Magnetic moments of Pb5V4SnO15 (Cm)

The starting structure is that of Pb5HfTi4O15 (Cm), with Ti replaced by V, and Hf replaced by Sn.

Method
VASP relaxed the atoms and the lattice in PBE+U, with PBE PAW potentials (O, V_pv, Sn_d, Pb_d), a 520 eV cutoff, Gaussian smearing of 0.05 eV, U = 3.25 eV on V d and 5×5×2 k-points along the computed cell's own vectors. r2SCAN was run once at that geometry, with no U, from the same starting spins. The spins are collinear and spin–orbit coupling is left out, so no moment has an orbital part. An atom's moment is the part within a sphere round it, so the atoms' moments needn't add up to the cell's. In a test, such moments on V to Ni lay typically 0.2 to 0.4 μB from measured ordered moments. In a test, a search of spin orders like the one below ended with antiparallel spins for three in four known antiferromagnets, and with parallel ones for seven in eight ferromagnets.

Computing times, on virtual CPUs of a shared Intel Xeon server
Method | k-points | Work | Runs | Total CPU time
PBE+U (VASP) | 5×5×2 | 1 cell of 25 atoms, relaxed | 6 | 5.8 h
r2SCAN (VASP) | 5×5×2 | 1 cell of 25 atoms, fixed geometry | 1 | 2.1 h
A total includes any relaxation, mostly from another method's geometry, and further runs for band edges, spin states, other properties or references, whose cells and meshes can differ.

The PBE+U formation energy is against the pure elements, each relaxed by the same method but with no U on V. It includes the fitted corrections of Wang et al. (2021) that the Materials Project uses: −0.687 eV for each O and −1.700 eV for each V. In a test on known compounds, such values lay typically 0.05 eV per atom from measured enthalpies, and over 0.18 in one case of ten. It doesn't show whether the crystal is stable against other compounds.

Results
Property | Method and value
Net spin moment of the 25-atom cell | PBE+U gives 0.00 μB, r2SCAN gives 0.00 μB
Formation energy | PBE+U gives −2.050 eV/atom
Volume | PBE+U gives 14.78 Å³ per atom

In PBE+U the state given has antiparallel spins that cancel, and a gap at the computed k-points. Its spins started with sizes of 3 μB on V. The crystal was first relaxed from a start with parallel spins, and two other patterns of signs were then tried at that geometry. The lower lay 10 meV per atom of V below the first state, so it was relaxed in its turn and is the one given. The first had parallel spins, with a net moment of 4.00 μB for this cell. So small a difference leaves the true order open. The relaxation kept the symmetry of the atoms and their starting spins. Any distortions of under 0.02 Å were then averaged out.

Structure
The crystal is monoclinic, Cm (No. 8), with a = 11.369 Å, b = 5.443 Å, c = 11.970 Å, β = 94.0°. These and the sites are of the conventional cell, and the computed one has 25 atoms.

Element | Site | Position | Spin moment in PBE+U (μB) | Spin moment in r2SCAN (μB)
O | 4b | 0.4004, 0.2531, 0.8237 | 0.00 | 0.00
O | 4b | 0.4986, 0.2479, 0.6219 | 0.00 | 0.00
O | 4b | 0.0999, 0.2506, 0.4248 | 0.00 | 0.00
O | 4b | 0.2007, 0.2499, 0.2263 | 0.00 | 0.00
O | 4b | 0.3002, 0.2542, 0.0287 | 0.00 | 0.00
O | 2a | 0.7663, 0, 0.6334 | 0.09 | 0.10
O | 2a | 0.3642, 0, 0.4286 | −0.08 | −0.10
O | 2a | 0.9655, 0, 0.2337 | 0.09 | 0.10
O | 2a | 0.5649, 0, 0.0329 | −0.08 | −0.10
O | 2a | 0.1347, 0, 0.8211 | 0.00 | 0.00
V | 2a | 0.6993, 0, 0.1029 | 1.04 | 1.01
V | 2a | 0.1005, 0, 0.3015 | −1.04 | −1.00
V | 2a | 0.4990, 0, 0.4976 | 1.04 | 1.00
V | 2a | 0.9031, 0, 0.6979 | −1.04 | −1.01
Sn | 2a | 0.2927, 0, 0.8976 | 0.00 | 0.00
Pb | 2a | 0.9773, 0, 0.9809 | 0.00 | 0.00
Pb | 2a | 0.3698, 0, 0.1881 | 0.00 | 0.00
Pb | 2a | 0.7679, 0, 0.3860 | 0.00 | 0.00
Pb | 2a | 0.1666, 0, 0.5871 | 0.00 | 0.00
Pb | 2a | 0.5728, 0, 0.7821 | 0.00 | 0.00